PtTlSe (C2/m)

The starting structure is a calculated one from the Alexandria database (agm005619788).

How was it computed?
The geometry is from r2SCAN (our DFT code, 500 eV cutoff) under symmetry constraints. Values from PBEsol (our DFT code) and the machine-learned potential PET-OMat-S follow a separate relaxation.

Computing times, on virtual CPUs of a shared AMD EPYC server
Method | k-points | One run
r2SCAN (our DFT code) | 11×11×6 | 2.5 min on 1 CPU
r2SCAN (GPAW) | 11×11×6 | not given
PBEsol (our DFT code) | 11×11×6 | 87 s on 1 CPU
OFR2 (VASP) | 11×11×6 | not given
r2SCAN (our DFT code, second run) | 11×11×6 | 53 s on 2 CPUs
HSE06 (our DFT code) | 9×9×5 | 72 s on 8 CPUs
PET-OMat-S | n/a | under 1 s on 1 CPU
One run is the wall time to compute the 6-atom cell from scratch, at fixed geometry with those k-points, plus any analysis of its bands, orbitals and charges, which differs between methods.

The density of states is a broadened average over interpolated bands, and can be 20% or more from the value at the Fermi level itself.

Where are the atoms?
Monoclinic, C2/m (No. 12), with a = 12.980 Å, b = 3.748 Å, c = 6.466 Å, β = 94.5°
Se 4i (0.4059, 0, 0.157)
Pt 2a (0, 0, 0), 2d (0, 1/2, 1/2)
Tl 4i (0.1490, 0, 0.362)

What does the calculation predict?
Property | r2SCAN | PBEsol | PET-OMat-S
Formation energy (eV/atom) | −0.404 | −0.291 | −0.353
Volume per atom (Å³) | 26.13 | 24.43 | 27.26
Bulk modulus (GPa) | n/a | n/a | 18
Density of states at E_F (states/eV per atom) | 0.13 | 0.19 | n/a
Highest phonon at Γ (cm⁻¹) | n/a | 224 | 214

It has no band gap in r2SCAN. It has none in HSE06 either.

What is known of its stability?
At 0 K, PBEsol finds almost no stiffness against one strain.